Monoclinic Sb4Al4P3As5 from first principles

Sb4Al4P3As5 was derived from In4Al4P3As5 (Cm; itself made from InAs by substitution) by replacing In by Sb.

Our DFT code relaxed the cell in r2SCAN, with our DFT code's soft PAW datasets, plane waves to 500 eV, Gaussian smearing of 0.02 eV. That geometry also served for the hybrid HSE06 (VASP). A copy was also relaxed with PBEsol (our DFT code).

Computing times, on virtual CPUs of a shared Intel Xeon server
Method | k-points | One run
r2SCAN (our DFT code) | 7×7×2 | 3.6 min on 6 CPUs
PBEsol (our DFT code) | 7×7×2 | 4.1 min on 2 CPUs
r2SCAN+D3(BJ)-ATM (our DFT code) | 7×7×2 | 3.6 min on 2 CPUs
mTASK (VASP) | 7×7×2 | not given
HSE06 (VASP) | 4×4×1 | not given
PBE0 (our DFT code) | 5×5×2 | 3.5 min on 8 CPUs
One run is the wall time to compute the 16-atom cell from scratch, at fixed geometry with those k-points, plus any analysis of its bands, orbitals and charges, which differs between methods. Semilocal runs correct the energies, forces and stresses of PBE0 (our DFT code) for a coarse k-mesh, and a single run's time leaves them out.

The cell's proportions changed by 30% as it relaxed. A machine-learned potential finds that this structure, once disturbed, distorts and gains at least 34 meV per atom. Spin-orbit coupling is left out of the properties listed below, though the crystal holds Sb. The formation energy's elemental references include orthorhombic P.

The crystal is monoclinic (Cm). Its primitive cell in extended XYZ format, in Å:
16
Lattice="6.5782 -1.9728 -0.6817 6.5782 1.9728 -0.6817 -3.8464 0 16.8264" pbc="T T T"
Al -2.801 0 14.617
Al 7.158 0 0.407
Al 6.873 0 15.12
Al 8.787 0 6.984
P 9.228 0 15.446
P 3.405 0 12.67
P -0.452 0 14.85
As -1.889 0 8.378
As 1.936 0 6.242
As 6.229 0 2.807
As 9.632 0 0.561
As 7.752 0 9.312
Sb 5.058 0 9.446
Sb -0.501 0 5.353
Sb 3.546 0 2.953
Sb 1.054 0 11.859

At 0 K, r2SCAN finds no imaginary vibration at the zone centre, though PBEsol finds it unstable against strain.

Band gap (eV): r2SCAN gives 0.16, HSE06 gives 0.42, PBEsol gives 0.00
Formation energy (eV/atom): r2SCAN gives −0.166, PBEsol gives −0.057
Volume per atom (Å³): r2SCAN gives 26.65, PBEsol gives 25.81
Highest TO phonon at Γ (cm⁻¹): r2SCAN gives 469, PBEsol gives 452

PBE0 typically makes a semiconductor's gap 0.5 eV too wide. The hybrid PBE0 in our DFT code disagrees on the band gap, giving 0.99 eV.